CdZn2Se2Te (Imm2)

CdZn2Se2Te was built from MgPb2Se2Te (Imm2; itself made from PbSe by substitution) by replacing Mg by Cd, then replacing Pb by Zn.

Method
We optimised the atoms and lattice with plane-wave PBEsol in VASP, keeping the symmetry.

Computing times, on virtual CPUs of a shared server
Method | k-points | One run
PBEsol (VASP) | 9×9×9 | 4 min on 1 CPU
One run is the wall time to compute the 6-atom cell from scratch, at fixed geometry with those k-points, plus any analysis of its bands, orbitals and charges, which differs between methods.

A machine-learned potential finds that this structure, once disturbed, distorts and gains at least 106 meV per atom. The density of states is a broadened average over interpolated bands, and can be 20% or more from the value at the Fermi level itself.

Properties
Property | PBEsol
Formation energy (eV/atom) | −0.320
Volume per atom (Å³) | 21.19
Density of states at E_F (states/eV per atom) | 0.26

It has no band gap in PBEsol, and the states at the Fermi level are mainly Te p and Se p. The machine-learned potential MACE-MPA-0 has no result, as it relaxes the crystal to another structure.

Structure
The crystal is orthorhombic (Imm2). Its primitive cell in JSON:
{"lattice_angstrom": [[0.0, -3.8394, 0.0], [0.0, 0.0, 5.5653], [-5.95, 1.9197, -2.7826]], "species": ["Cd", "Se", "Se", "Te", "Zn", "Zn"], "fractional": [[0.6808, 0.6808, 0.3616], [0.3468, 0.8468, 0.6935], [0.6676, 0.1676, 0.3353], [0.9902, 0.4902, 0.9805], [0.9991, 0.9991, 0.9983], [0.3154, 0.3154, 0.6308]]}